Relaxed structures: ZnGa2SiAs4

In ZnGa2SiAs4, a fraction x of the Ga atoms was replaced by Al. Every composition used one cell of 8 atoms with 2 of these sites, and the atoms and the lattice relaxed.

ZnGa2SiAs4 (I-42m), relaxed in HSE06 (our DFT code):
{"group": "I-42m", "cell": {"a": 5.658, "c": 11.147}, "sites": [["As", "8i", 0.2422, 0.2422, 0.622], ["Ga", "4d", 0, 0.5, 0.25], ["Si", "2b", 0, 0, 0.5], ["Zn", "2a", 0, 0, 0]]}

ZnGa2SiAs4 (I-42m), relaxed in PBEsol (VASP):
{"group": "I-42m", "cell": {"a": 5.629, "c": 11.122}, "sites": [["As", "8i", 0.2446, 0.2446, 0.6218], ["Ga", "4d", 0, 0.5, 0.25], ["Si", "2b", 0, 0, 0.5], ["Zn", "2a", 0, 0, 0]]}

ZnGa2SiAs4 (I-42m), relaxed in rVV10 (our DFT code):
{"group": "I-42m", "cell": {"a": 5.738, "c": 11.33}, "sites": [["As", "8i", 0.2436, 0.2436, 0.6215], ["Ga", "4d", 0, 0.5, 0.25], ["Si", "2b", 0, 0, 0.5], ["Zn", "2a", 0, 0, 0]]}

ZnGa2SiAs4 (I-42m), relaxed in rSCAN (GPAW):
{"group": "I-42m", "cell": {"a": 5.643, "c": 11.143}, "sites": [["As", "8i", 0.2438, 0.2438, 0.6215], ["Ga", "4d", 0, 0.5, 0.25], ["Si", "2b", 0, 0, 0.5], ["Zn", "2a", 0, 0, 0]]}

ZnAlGaSiAs4 (I-4), relaxed in PBEsol (VASP):
{"group": "I-4", "cell": {"a": 5.635, "c": 11.133}, "sites": [["Al", "2d", 0, 0.5, 0.75], ["As", "8g", 0.2436, 0.7556, 0.3782], ["Ga", "2c", 0, 0.5, 0.25], ["Si", "2b", 0, 0, 0.5], ["Zn", "2a", 0, 0, 0]]}

ZnAlGaSiAs4 (I-4), relaxed in r2SCAN (our DFT code):
{"group": "I-4", "cell": {"a": 5.641, "c": 11.133}, "sites": [["Al", "2d", 0, 0.5, 0.75], ["As", "8g", 0.2428, 0.7572, 0.3779], ["Ga", "2c", 0, 0.5, 0.25], ["Si", "2b", 0, 0, 0.5], ["Zn", "2a", 0, 0, 0]]}

ZnAlGaSiAs4 (I-4), relaxed in rVV10 (our DFT code):
{"group": "I-4", "cell": {"a": 5.733, "c": 11.318}, "sites": [["Al", "2d", 0, 0.5, 0.75], ["As", "8g", 0.2421, 0.2441, 0.6221], ["Ga", "2c", 0, 0.5, 0.25], ["Si", "2b", 0, 0, 0.5], ["Zn", "2a", 0, 0, 0]]}

ZnAlGaSiAs4 (I-4), relaxed in rSCAN (GPAW):
{"group": "I-4", "cell": {"a": 5.643, "c": 11.143}, "sites": [["Al", "2d", 0, 0.5, 0.75], ["As", "8g", 0.2427, 0.2437, 0.6219], ["Ga", "2c", 0, 0.5, 0.25], ["Si", "2b", 0, 0, 0.5], ["Zn", "2a", 0, 0, 0]]}

ZnAlGaSiAs4 (I-4), relaxed in LDA (CP2K):
{"group": "I-4", "cell": {"a": 5.588, "c": 11.048}, "sites": [["Al", "2d", 0, 0.5, 0.75], ["As", "8g", 0.2444, 0.2445, 0.622], ["Ga", "2c", 0, 0.5, 0.25], ["Si", "2b", 0, 0, 0.5], ["Zn", "2a", 0, 0, 0]]}

ZnAl2SiAs4 (I-42m), relaxed in HSE06 (our DFT code):
{"group": "I-42m", "cell": {"a": 5.661, "c": 11.14}, "sites": [["Al", "4d", 0, 0.5, 0.25], ["As", "8i", 0.241, 0.241, 0.6226], ["Si", "2b", 0, 0, 0.5], ["Zn", "2a", 0, 0, 0]]}

ZnAl2SiAs4 (I-42m), relaxed in PBEsol (VASP):
{"group": "I-42m", "cell": {"a": 5.642, "c": 11.139}, "sites": [["Al", "4d", 0, 0.5, 0.25], ["As", "8i", 0.2434, 0.2434, 0.6219], ["Si", "2b", 0, 0, 0.5], ["Zn", "2a", 0, 0, 0]]}

ZnAl2SiAs4 (I-42m), relaxed in r2SCAN (our DFT code):
{"group": "I-42m", "cell": {"a": 5.647, "c": 11.131}, "sites": [["Al", "4d", 0, 0.5, 0.25], ["As", "8i", 0.2422, 0.2422, 0.6223], ["Si", "2b", 0, 0, 0.5], ["Zn", "2a", 0, 0, 0]]}

ZnAl2SiAs4 (I-42m), relaxed in rVV10 (our DFT code):
{"group": "I-42m", "cell": {"a": 5.73, "c": 11.293}, "sites": [["Al", "4d", 0, 0.5, 0.25], ["As", "8i", 0.2425, 0.2425, 0.6228], ["Si", "2b", 0, 0, 0.5], ["Zn", "2a", 0, 0, 0]]}

ZnAl2SiAs4 (I-42m), relaxed in rSCAN (GPAW):
{"group": "I-42m", "cell": {"a": 5.645, "c": 11.134}, "sites": [["Al", "4d", 0, 0.5, 0.25], ["As", "8i", 0.2426, 0.2426, 0.6223], ["Si", "2b", 0, 0, 0.5], ["Zn", "2a", 0, 0, 0]]}

ZnAl2SiAs4 (I-42m), relaxed in LDA (CP2K):
{"group": "I-42m", "cell": {"a": 5.593, "c": 11.042}, "sites": [["Al", "4d", 0, 0.5, 0.25], ["As", "8i", 0.2438, 0.2438, 0.6223], ["Si", "2b", 0, 0, 0.5], ["Zn", "2a", 0, 0, 0]]}
